Relaxed structures: Mo2S3Se

In Mo2S3Se, every Mo atom was replaced by Ti, W or Re. Each began in the structure of Mo2S3Se, and the atoms and the lattice relaxed within its symmetry.

Ti2S3Se (P3m1), relaxed in PBE+D3(BJ) (GPAW):
{"group": "P3m1", "cell": {"a": 3.343, "c": 11.772}, "sites": [["S", "1b", "1/3", "2/3", 0.3818], ["S", "1c", "2/3", "1/3", 0.6205], ["S", "1c", "2/3", "1/3", 0.8738], ["Se", "1b", "1/3", "2/3", 0.1165], ["Ti", "1b", "1/3", "2/3", 0.747], ["Ti", "1c", "2/3", "1/3", 0.2603]]}

Re2S3Se (P3m1), unstable to distortion according to a learned potential, relaxed in PBE+D3(BJ) (GPAW) (doubtful):
{"group": "P3m1", "cell": {"a": 3.133, "c": 12.202}, "sites": [["Re", "1b", "1/3", "2/3", 0.7472], ["Re", "1c", "2/3", "1/3", 0.2607], ["S", "1b", "1/3", "2/3", 0.3847], ["S", "1c", "2/3", "1/3", 0.6198], ["S", "1c", "2/3", "1/3", 0.8779], ["Se", "1b", "1/3", "2/3", 0.1096]]}

Ti2S3Se (P3m1), held on the lattice of Mo2S3Se, relaxed in PBE+D3(BJ) (GPAW):
{"group": "P3m1", "cell": {"a": 3.179, "c": 12.228}, "sites": [["S", "1b", "1/3", "2/3", 0.3837], ["S", "1c", "2/3", "1/3", 0.6198], ["S", "1c", "2/3", "1/3", 0.8716], ["Se", "1b", "1/3", "2/3", 0.1169], ["Ti", "1b", "1/3", "2/3", 0.7457], ["Ti", "1c", "2/3", "1/3", 0.2623]]}
